Hf2ZrTiSe8 (I-42m)

Hf2ZrTiSe8 was derived from HfZrO4 (P-4m2; itself made from ZrO2 by substitution) by replacing 50% of the Zr by Ti in an ordered pattern, then replacing O by Se.

How was it computed?
PBEsol: plane-wave DFT (VASP), gave the structure
HSEsol: hybrid DFT (VASP), at the PBEsol geometry
SevenNet-0: machine-learned potential, relaxed for itself

Computing times, on virtual CPUs of a shared server
Method | k-points | One run
PBEsol (VASP) | 4×4×4 | not given
TASK (GPAW) | 4×4×4 | 8.3 min on 4 CPUs
HSEsol (VASP) | 2×2×2 | not given
SevenNet-0 | n/a | under 1 s on 1 CPU
One run is the wall time to compute the 12-atom cell from scratch, at fixed geometry with those k-points, plus any analysis of its bands, orbitals and charges, which differs between methods.

A machine-learned potential finds that this structure, once disturbed, distorts and gains at least 130 meV per atom.

What does the calculation predict?
Method | Band gap (eV) | Formation energy (eV/atom) | Volume per atom (Å³) | Highest TO phonon at Γ (cm⁻¹)
PBEsol | 0.24 | −1.009 | 22.86 | 282
HSEsol | 0.98 | n/a | n/a | n/a
SevenNet-0 | n/a | −1.109 | 23.29 | 236

The PBEsol gap is so narrow that the bands may be crossed or inverted.

What is known of its stability?
At 0 K, PBEsol finds it unstable, with imaginary vibration at the zone centre (down to 38i cm⁻¹).

Where are the atoms?
The crystal is tetragonal (I-42m). Its primitive cell in extended XYZ format, in Å:
12
Lattice="-4.5339 4.5339 0 -4.5339 -4.5339 0 4.5339 0 6.6725" pbc="T T T"
Se -4.329 -2.267 2.047
Se -4.738 2.267 2.047
Se -0.454 2.267 5.455
Se 0.454 -2.267 5.455
Se 2.267 0.205 4.625
Se -2.267 -0.205 4.625
Se -6.801 -0.454 1.217
Se -2.267 0.454 1.217
Ti -2.267 -2.267 3.336
Zr -2.267 2.267 3.336
Hf 0 0 0
Hf -4.534 0 0

Hf has 8 Se at 2.61 to 3.06 Å; Zr has 8 Se at 2.79 Å; Ti has 4 Se at 2.43 Å.